Relaxed structures: TcPt3O6

Biaxial strain was applied to TcPt3O6 in the (010) plane. Positive strain is tensile. The atoms and the rest of the lattice relaxed, so that the only stress is the imposed one.

TcPt3O6 (Cmmm), unstable to distortion according to a learned potential, relaxed in vdW-DF3-opt1 (Quantum ESPRESSO):
{"group": "Cmmm", "cell": {"a": 6.76, "b": 9.869, "c": 3.392}, "sites": [["O", "4j", 0, 0.1316, 0.5], ["O", "8p", 0.2307, 0.375, 0], ["Pt", "2b", 0, 0.5, 0], ["Pt", "4f", 0.25, 0.25, 0.5], ["Tc", "2a", 0, 0, 0]]}

TcPt3O6 (Cmmm), unstable to distortion according to a learned potential, relaxed in r2SCAN+SOC (our DFT code):
{"group": "Cmmm", "cell": {"a": 6.748, "b": 9.804, "c": 3.429}, "sites": [["O", "4j", 0, 0.1341, 0.5], ["O", "8p", 0.2288, 0.3735, 0], ["Pt", "2b", 0, 0.5, 0], ["Pt", "4f", 0.25, 0.25, 0.5], ["Tc", "2a", 0, 0, 0]]}

TcPt3O6 (Cmmm), unstable to distortion according to a learned potential, relaxed in rev-vdW-DF2 (CP2K):
{"group": "Cmmm", "cell": {"a": 6.814, "b": 9.955, "c": 3.401}, "sites": [["O", "4j", 0, 0.1314, 0.5], ["O", "8p", 0.2303, 0.3751, 0], ["Pt", "2b", 0, 0.5, 0], ["Pt", "4f", 0.25, 0.25, 0.5], ["Tc", "2a", 0, 0, 0]]}

TcPt3O6 (Cmmm), -3% biaxial strain in the (010) plane, relaxed in r2SCAN (our DFT code):
{"group": "Cmmm", "cell": {"a": 6.541, "b": 10.117, "c": 3.323}, "sites": [["O", "4j", 0, 0.1315, 0.5], ["O", "8p", 0.2272, 0.3732, 0], ["Pt", "2b", 0, 0.5, 0], ["Pt", "4f", 0.25, 0.25, 0.5], ["Tc", "2a", 0, 0, 0]]}

TcPt3O6 (Cmmm), -3% biaxial strain in the (010) plane, relaxed in PBEsol (our DFT code):
{"group": "Cmmm", "cell": {"a": 6.527, "b": 10.181, "c": 3.279}, "sites": [["O", "4j", 0, 0.1274, 0.5], ["O", "8p", 0.2285, 0.3744, 0], ["Pt", "2b", 0, 0.5, 0], ["Pt", "4f", 0.25, 0.25, 0.5], ["Tc", "2a", 0, 0, 0]]}

TcPt3O6 (Cmmm), -3% biaxial strain in the (010) plane, relaxed in vdW-DF3-opt1 (Quantum ESPRESSO):
{"group": "Cmmm", "cell": {"a": 6.557, "b": 10.239, "c": 3.29}, "sites": [["O", "4j", 0, 0.1268, 0.5], ["O", "8p", 0.2284, 0.3745, 0], ["Pt", "2b", 0, 0.5, 0], ["Pt", "4f", 0.25, 0.25, 0.5], ["Tc", "2a", 0, 0, 0]]}

TcPt3O6 (Cmmm), -3% biaxial strain in the (010) plane, relaxed in r2SCAN+SOC (our DFT code):
{"group": "Cmmm", "cell": {"a": 6.545, "b": 10.119, "c": 3.328}, "sites": [["O", "4j", 0, 0.1312, 0.5], ["O", "8p", 0.2271, 0.3731, 0], ["Pt", "2b", 0, 0.5, 0], ["Pt", "4f", 0.25, 0.25, 0.5], ["Tc", "2a", 0, 0, 0]]}

TcPt3O6 (Cmmm), -3% biaxial strain in the (010) plane, relaxed in HSE06 (our DFT code):
{"group": "Cmmm", "cell": {"a": 6.531, "b": 9.973, "c": 3.305}, "sites": [["O", "4j", 0, 0.1356, 0.5], ["O", "8p", 0.2263, 0.372, 0], ["Pt", "2b", 0, 0.5, 0], ["Pt", "4f", 0.25, 0.25, 0.5], ["Tc", "2a", 0, 0, 0]]}

TcPt3O6 (Cmmm), -3% biaxial strain in the (010) plane, relaxed in rev-vdW-DF2 (CP2K):
{"group": "Cmmm", "cell": {"a": 6.61, "b": 10.321, "c": 3.299}, "sites": [["O", "4j", 0, 0.126, 0.5], ["O", "8p", 0.2281, 0.3747, 0], ["Pt", "2b", 0, 0.5, 0], ["Pt", "4f", 0.25, 0.25, 0.5], ["Tc", "2a", 0, 0, 0]]}

TcPt3O6 (Cmmm), -1.5% biaxial strain in the (010) plane, relaxed in r2SCAN (our DFT code):
{"group": "Cmmm", "cell": {"a": 6.643, "b": 9.945, "c": 3.375}, "sites": [["O", "4j", 0, 0.1331, 0.5], ["O", "8p", 0.2283, 0.3734, 0], ["Pt", "2b", 0, 0.5, 0], ["Pt", "4f", 0.25, 0.25, 0.5], ["Tc", "2a", 0, 0, 0]]}

TcPt3O6 (Cmmm), -1.5% biaxial strain in the (010) plane, relaxed in PBEsol (our DFT code):
{"group": "Cmmm", "cell": {"a": 6.627, "b": 9.985, "c": 3.33}, "sites": [["O", "4j", 0, 0.1302, 0.5], ["O", "8p", 0.2298, 0.3748, 0], ["Pt", "2b", 0, 0.5, 0], ["Pt", "4f", 0.25, 0.25, 0.5], ["Tc", "2a", 0, 0, 0]]}

TcPt3O6 (Cmmm), -1.5% biaxial strain in the (010) plane, relaxed in vdW-DF3-opt1 (Quantum ESPRESSO):
{"group": "Cmmm", "cell": {"a": 6.659, "b": 10.041, "c": 3.341}, "sites": [["O", "4j", 0, 0.1298, 0.5], ["O", "8p", 0.2298, 0.3749, 0], ["Pt", "2b", 0, 0.5, 0], ["Pt", "4f", 0.25, 0.25, 0.5], ["Tc", "2a", 0, 0, 0]]}

TcPt3O6 (Cmmm), -1.5% biaxial strain in the (010) plane, relaxed in r2SCAN+SOC (our DFT code):
{"group": "Cmmm", "cell": {"a": 6.646, "b": 9.948, "c": 3.379}, "sites": [["O", "4j", 0, 0.1328, 0.5], ["O", "8p", 0.2282, 0.3733, 0], ["Pt", "2b", 0, 0.5, 0], ["Pt", "4f", 0.25, 0.25, 0.5], ["Tc", "2a", 0, 0, 0]]}

TcPt3O6 (Cmmm), -1.5% biaxial strain in the (010) plane, relaxed in HSE06 (our DFT code):
{"group": "Cmmm", "cell": {"a": 6.631, "b": 9.832, "c": 3.356}, "sites": [["O", "4j", 0, 0.1363, 0.5], ["O", "8p", 0.2272, 0.3722, 0], ["Pt", "2b", 0, 0.5, 0], ["Pt", "4f", 0.25, 0.25, 0.5], ["Tc", "2a", 0, 0, 0]]}

TcPt3O6 (Cmmm), -1.5% biaxial strain in the (010) plane, relaxed in rev-vdW-DF2 (CP2K):
{"group": "Cmmm", "cell": {"a": 6.712, "b": 10.127, "c": 3.351}, "sites": [["O", "4j", 0, 0.1291, 0.5], ["O", "8p", 0.2295, 0.375, 0], ["Pt", "2b", 0, 0.5, 0], ["Pt", "4f", 0.25, 0.25, 0.5], ["Tc", "2a", 0, 0, 0]]}

TcPt3O6 (Cmmm), +1.5% biaxial strain in the (010) plane, relaxed in r2SCAN (our DFT code):
{"group": "Cmmm", "cell": {"a": 6.845, "b": 9.671, "c": 3.477}, "sites": [["O", "4j", 0, 0.1355, 0.5], ["O", "8p", 0.2294, 0.3737, 0], ["Pt", "2b", 0, 0.5, 0], ["Pt", "4f", 0.25, 0.25, 0.5], ["Tc", "2a", 0, 0, 0]]}

TcPt3O6 (Cmmm), +1.5% biaxial strain in the (010) plane, relaxed in PBEsol (our DFT code):
{"group": "Cmmm", "cell": {"a": 6.829, "b": 9.67, "c": 3.431}, "sites": [["O", "4j", 0, 0.1333, 0.5], ["O", "8p", 0.2312, 0.375, 0], ["Pt", "2b", 0, 0.5, 0], ["Pt", "4f", 0.25, 0.25, 0.5], ["Tc", "2a", 0, 0, 0]]}

TcPt3O6 (Cmmm), +1.5% biaxial strain in the (010) plane, relaxed in vdW-DF3-opt1 (Quantum ESPRESSO):
{"group": "Cmmm", "cell": {"a": 6.861, "b": 9.719, "c": 3.443}, "sites": [["O", "4j", 0, 0.1331, 0.5], ["O", "8p", 0.2313, 0.3751, 0], ["Pt", "2b", 0, 0.5, 0], ["Pt", "4f", 0.25, 0.25, 0.5], ["Tc", "2a", 0, 0, 0]]}

TcPt3O6 (Cmmm), +1.5% biaxial strain in the (010) plane, relaxed in r2SCAN+SOC (our DFT code):
{"group": "Cmmm", "cell": {"a": 6.849, "b": 9.677, "c": 3.482}, "sites": [["O", "4j", 0, 0.1353, 0.5], ["O", "8p", 0.2293, 0.3737, 0], ["Pt", "2b", 0, 0.5, 0], ["Pt", "4f", 0.25, 0.25, 0.5], ["Tc", "2a", 0, 0, 0]]}

TcPt3O6 (Cmmm), +1.5% biaxial strain in the (010) plane, relaxed in HSE06 (our DFT code):
{"group": "Cmmm", "cell": {"a": 6.833, "b": 9.594, "c": 3.459}, "sites": [["O", "4j", 0, 0.1381, 0.5], ["O", "8p", 0.228, 0.3725, 0], ["Pt", "2b", 0, 0.5, 0], ["Pt", "4f", 0.25, 0.25, 0.5], ["Tc", "2a", 0, 0, 0]]}

TcPt3O6 (Cmmm), +1.5% biaxial strain in the (010) plane, relaxed in rev-vdW-DF2 (CP2K):
{"group": "Cmmm", "cell": {"a": 6.916, "b": 9.806, "c": 3.453}, "sites": [["O", "4j", 0, 0.1328, 0.5], ["O", "8p", 0.2308, 0.3752, 0], ["Pt", "2b", 0, 0.5, 0], ["Pt", "4f", 0.25, 0.25, 0.5], ["Tc", "2a", 0, 0, 0]]}

TcPt3O6 (Cmmm), +3% biaxial strain in the (010) plane, relaxed in r2SCAN (our DFT code):
{"group": "Cmmm", "cell": {"a": 6.946, "b": 9.559, "c": 3.529}, "sites": [["O", "4j", 0, 0.1365, 0.5], ["O", "8p", 0.2296, 0.3739, 0], ["Pt", "2b", 0, 0.5, 0], ["Pt", "4f", 0.25, 0.25, 0.5], ["Tc", "2a", 0, 0, 0]]}

TcPt3O6 (Cmmm), +3% biaxial strain in the (010) plane, relaxed in PBEsol (our DFT code):
{"group": "Cmmm", "cell": {"a": 6.93, "b": 9.543, "c": 3.482}, "sites": [["O", "4j", 0, 0.1344, 0.5], ["O", "8p", 0.2314, 0.3751, 0], ["Pt", "2b", 0, 0.5, 0], ["Pt", "4f", 0.25, 0.25, 0.5], ["Tc", "2a", 0, 0, 0]]}

TcPt3O6 (Cmmm), +3% biaxial strain in the (010) plane, relaxed in vdW-DF3-opt1 (Quantum ESPRESSO):
{"group": "Cmmm", "cell": {"a": 6.963, "b": 9.59, "c": 3.493}, "sites": [["O", "4j", 0, 0.1343, 0.5], ["O", "8p", 0.2315, 0.3751, 0], ["Pt", "2b", 0, 0.5, 0], ["Pt", "4f", 0.25, 0.25, 0.5], ["Tc", "2a", 0, 0, 0]]}

TcPt3O6 (Cmmm), +3% biaxial strain in the (010) plane, relaxed in r2SCAN+SOC (our DFT code):
{"group": "Cmmm", "cell": {"a": 6.95, "b": 9.566, "c": 3.533}, "sites": [["O", "4j", 0, 0.1363, 0.5], ["O", "8p", 0.2295, 0.3738, 0], ["Pt", "2b", 0, 0.5, 0], ["Pt", "4f", 0.25, 0.25, 0.5], ["Tc", "2a", 0, 0, 0]]}

TcPt3O6 (Cmmm), +3% biaxial strain in the (010) plane, relaxed in HSE06 (our DFT code):
{"group": "Cmmm", "cell": {"a": 6.934, "b": 9.494, "c": 3.51}, "sites": [["O", "4j", 0, 0.1391, 0.5], ["O", "8p", 0.228, 0.3727, 0], ["Pt", "2b", 0, 0.5, 0], ["Pt", "4f", 0.25, 0.25, 0.5], ["Tc", "2a", 0, 0, 0]]}

TcPt3O6 (Cmmm), +3% biaxial strain in the (010) plane, relaxed in rev-vdW-DF2 (CP2K):
{"group": "Cmmm", "cell": {"a": 7.019, "b": 9.677, "c": 3.504}, "sites": [["O", "4j", 0, 0.1338, 0.5], ["O", "8p", 0.2309, 0.3752, 0], ["Pt", "2b", 0, 0.5, 0], ["Pt", "4f", 0.25, 0.25, 0.5], ["Tc", "2a", 0, 0, 0]]}

TcPt3O6 (Cmmm), +3% biaxial strain in the (010) plane, other dimensions held, relaxed in r2SCAN (our DFT code):
{"group": "Cmmm", "cell": {"a": 6.946, "b": 9.798, "c": 3.529}, "sites": [["O", "4j", 0, 0.1362, 0.5], ["O", "8p", 0.2282, 0.3739, 0], ["Pt", "2b", 0, 0.5, 0], ["Pt", "4f", 0.25, 0.25, 0.5], ["Tc", "2a", 0, 0, 0]]}

TcPt3O6 (Cmmm), +3% biaxial strain in the (010) plane, other dimensions held, relaxed in PBEsol (our DFT code):
{"group": "Cmmm", "cell": {"a": 6.93, "b": 9.816, "c": 3.482}, "sites": [["O", "4j", 0, 0.1334, 0.5], ["O", "8p", 0.23, 0.3751, 0], ["Pt", "2b", 0, 0.5, 0], ["Pt", "4f", 0.25, 0.25, 0.5], ["Tc", "2a", 0, 0, 0]]}

TcPt3O6 (Cmmm), +3% biaxial strain in the (010) plane, other dimensions held, relaxed in vdW-DF3-opt1 (Quantum ESPRESSO):
{"group": "Cmmm", "cell": {"a": 6.963, "b": 9.869, "c": 3.493}, "sites": [["O", "4j", 0, 0.1332, 0.5], ["O", "8p", 0.23, 0.3752, 0], ["Pt", "2b", 0, 0.5, 0], ["Pt", "4f", 0.25, 0.25, 0.5], ["Tc", "2a", 0, 0, 0]]}

TcPt3O6 (Cmmm), +3% biaxial strain in the (010) plane, other dimensions held, relaxed in r2SCAN+SOC (our DFT code):
{"group": "Cmmm", "cell": {"a": 6.95, "b": 9.803, "c": 3.533}, "sites": [["O", "4j", 0, 0.136, 0.5], ["O", "8p", 0.2281, 0.3738, 0], ["Pt", "2b", 0, 0.5, 0], ["Pt", "4f", 0.25, 0.25, 0.5], ["Tc", "2a", 0, 0, 0]]}

TcPt3O6 (Cmmm), +3% biaxial strain in the (010) plane, other dimensions held, relaxed in HSE06 (our DFT code):
{"group": "Cmmm", "cell": {"a": 6.934, "b": 9.706, "c": 3.51}, "sites": [["O", "4j", 0, 0.1391, 0.5], ["O", "8p", 0.2266, 0.3725, 0], ["Pt", "2b", 0, 0.5, 0], ["Pt", "4f", 0.25, 0.25, 0.5], ["Tc", "2a", 0, 0, 0]]}

TcPt3O6 (Cmmm), +3% biaxial strain in the (010) plane, other dimensions held, relaxed in rev-vdW-DF2 (CP2K):
{"group": "Cmmm", "cell": {"a": 7.019, "b": 9.954, "c": 3.504}, "sites": [["O", "4j", 0, 0.1327, 0.5], ["O", "8p", 0.2296, 0.3752, 0], ["Pt", "2b", 0, 0.5, 0], ["Pt", "4f", 0.25, 0.25, 0.5], ["Tc", "2a", 0, 0, 0]]}
